Crystal record: PrLiOS (P4/nmm)

PrLiOS was modelled from NdCuOS (P4/nmm) by replacing Cu by Na, then replacing Na by Li, then replacing Nd by Pr.

PBEsol: plane-wave DFT (VASP), gave the structure
CHGNet 0.3.0: machine-learned potential, relaxed for itself

Computing times, on virtual CPUs of a shared server
Method | k-points | One run
PBEsol (VASP) | 10×10×5 | 1.9 min on 8 CPUs
r2SCAN (VASP) | 10×10×5 | 14 min on 4 CPUs
CHGNet 0.3.0 | n/a | under 1 s on 1 CPU
One run is the wall time to compute the 8-atom cell from scratch, at fixed geometry with those k-points, plus any analysis of its bands, orbitals and charges, which differs between methods.

The formation energy's elemental references include the S8 molecule. PBEsol: Without U the 4f levels lie too near the Fermi level. Bulk PrLiOS was computed with parallel spins. At its relaxed geometry under PBEsol, one antiparallel start ends about 45 meV per magnetic atom higher, and no other order was tried.

Formation energy (eV/atom): PBEsol gives −2.437
Spin moment per atom (μB): PBEsol gives 0.50
Volume per atom (Å³): PBEsol gives 16.04, CHGNet 0.3.0 gives 17.30
Bulk modulus (GPa): CHGNet 0.3.0 gives 60

It has no band gap in PBEsol.

At 0 K, CHGNet 0.3.0 finds no imaginary vibration in a supercell of 32 atoms.

{"space_group": "P4/nmm (No. 129, origin choice 1)", "abc_angstrom": [3.869, 3.869, 8.569], "angles": [90, 90, 90], "sites": [["O", "2a", 0, 0, 0], ["S", "2c", 0, 0.5, 0.3308], ["Li", "2b", 0, 0, 0.5], ["Pr", "2c", 0.5, 0, 0.1423]]}

Pr has 4 O at 2.29 Å.